Relaxed structures: CuSbBr4

In CuSbBr4 at 1 GPa, every Cu atom was replaced by Li, Ag or Au. Each began in the structure of CuSbBr4, and the atoms and the lattice relaxed at 1 GPa within its symmetry.

CuSbBr4 (P2/m), at 1 GPa, relaxed in LDA (Quantum ESPRESSO):
{"group": "P2/m", "cell": {"a": 6.092, "b": 3.822, "c": 6.562, "beta": 92.81}, "sites": [["Br", "2m", 0.2739, 0, 0.3519], ["Br", "2n", 0.2657, 0.5, 0.8191], ["Cu", "1h", 0.5, 0.5, 0.5], ["Sb", "1a", 0, 0, 0]]}

LiSbBr4 (P2/m), at 1 GPa, relaxed in LDA (Quantum ESPRESSO):
{"group": "P2/m", "cell": {"a": 6.071, "b": 3.955, "c": 6.552, "beta": 92.81}, "sites": [["Br", "2m", 0.2686, 0, 0.3507], ["Br", "2n", 0.2609, 0.5, 0.8345], ["Li", "1h", 0.5, 0.5, 0.5], ["Sb", "1a", 0, 0, 0]]}

AgSbBr4 (P2/m), at 1 GPa, relaxed in LDA (Quantum ESPRESSO):
{"group": "P2/m", "cell": {"a": 6.221, "b": 3.985, "c": 6.705, "beta": 92.7}, "sites": [["Ag", "1h", 0.5, 0.5, 0.5], ["Br", "2m", 0.2524, 0, 0.3493], ["Br", "2n", 0.2595, 0.5, 0.8413], ["Sb", "1a", 0, 0, 0]]}

AuSbBr4 (P2/m), at 1 GPa, relaxed in LDA (Quantum ESPRESSO):
{"group": "P2/m", "cell": {"a": 6.294, "b": 3.942, "c": 6.774, "beta": 93.89}, "sites": [["Au", "1h", 0.5, 0.5, 0.5], ["Br", "2m", 0.2538, 0, 0.3518], ["Br", "2n", 0.2558, 0.5, 0.8399], ["Sb", "1a", 0, 0, 0]]}
